Relaxed structures: Pd2Au

One point defect at a time was put into Pd2Au: Au vacancy; Pd-on-Au antisite. The perfect cell has 27 atoms. Its lattice was held, and the atoms relaxed.

A neutral Au vacancy in Pd2Au (Immm), 27-atom cell, relaxed in PBEsol:
{"group": "Immm", "cell": {"a": 8.38, "b": 8.388, "c": 11.783}, "sites": [["Au", "4e", 0.1758, 0.5, 0.5], ["Au", "4i", 0, 0, 0.3335], ["Au", "8m", 0.1664, 0.5, 0.1666], ["Pd", "4g", 0, 0.3257, 0], ["Pd", "8l", 0, 0.3328, 0.3345], ["Pd", "8n", 0.1681, 0.1691, 0.5], ["Pd", "16o", 0.1635, 0.1654, 0.1649]]}

A neutral Pd-on-Au antisite in Pd2Au (Immm), 27-atom cell, relaxed in PBEsol:
{"group": "Immm", "cell": {"a": 8.38, "b": 8.388, "c": 11.783}, "sites": [["Au", "4e", 0.1685, 0.5, 0.5], ["Au", "4i", 0, 0, 0.3334], ["Au", "8m", 0.1666, 0.5, 0.1667], ["Pd", "2a", 0, 0, 0], ["Pd", "4g", 0, 0.3305, 0], ["Pd", "8l", 0, 0.3323, 0.3335], ["Pd", "8n", 0.1669, 0.1681, 0.5], ["Pd", "16o", 0.1658, 0.1672, 0.166]]}
